Computed properties of VPtAl (P63/mmc)

This crystal was built from MnPtAl (P63/mmc) by replacing Mn by V.

The geometry is from r2SCAN (VASP, 500 eV cutoff) under symmetry constraints. Single-point runs followed with AM05+SOC (VASP). Values from PBEsol (VASP) and the machine-learned potential MACE-MPA-0 follow a separate relaxation.

Computing times, on virtual CPUs of a shared Intel Xeon server
Method | k-points | One run
r2SCAN (VASP) | 9×9×7 | not given
PBEsol (VASP) | 9×9×7 | not given
AM05+SOC (VASP) | 9×9×7 | not given
LAK (VASP) | 9×9×7 | not given
MACE-MPA-0 | n/a | under 1 s on 1 CPU
PBEsol+DMFT (w2dynamics) | 14×14×10 | 5.3 min on 8 CPUs
One run is the wall time to compute the 6-atom cell from scratch, at fixed geometry with those k-points, plus any analysis of its bands, orbitals and charges, which differs between methods. DMFT's k-points and times are for primitive cells, which can have fewer atoms, and one run covers its bands and all the iterations of its loop.

r2SCAN: This metal's shear constants change too much with the k-mesh or smearing to give. r2SCAN tends to overstate a metal's moments. The density of states is a broadened average over interpolated bands, and can be 20% or more from the value at the Fermi level itself. The spins were started parallel, and another order may lie lower.

The crystal is hexagonal (P63/mmc). Its primitive cell in POSCAR format:
VPtAl
1.0
4.3538 0 0
-2.1769 3.7705 0
0 0 5.4381
Al V Pt
2 2 2
Direct
0.3333 0.6667 0.75
0.6667 0.3333 0.25
0 0 0
0 0 0.5
0.3333 0.6667 0.25
0.6667 0.3333 0.75

At 0 K, PBEsol finds it unstable, with imaginary vibration at the zone centre (down to 68i cm⁻¹).

Property | r2SCAN | PBEsol | AM05+SOC | MACE-MPA-0
Formation energy (eV/atom) | −0.733 | −0.620 | n/a | −0.663
Spin moment per atom (μB) | 0.76 | 0.06 | 0.12 | n/a
Volume per atom (Å³) | 14.88 | 14.10 | n/a | 14.46
Bulk modulus (GPa) | 163 | 199 | n/a | 156
Density of states at E_F (states/eV per atom) | 0.95 | 1.07 | 1.19 | n/a

It has no band gap in r2SCAN, and the states at the Fermi level are mainly V d. Dynamical mean-field theory (PBEsol+DMFT in w2dynamics; U = 4.9 eV and J = 0.64 eV on V d) describes the paramagnet at 600 K. Such results depend on U and J. The paramagnet is a metal whose quasiparticles are damped, so its mass enhancement is rough. It has a mass enhancement of 2.9 and unscreened d moments of up to 1.7 μB.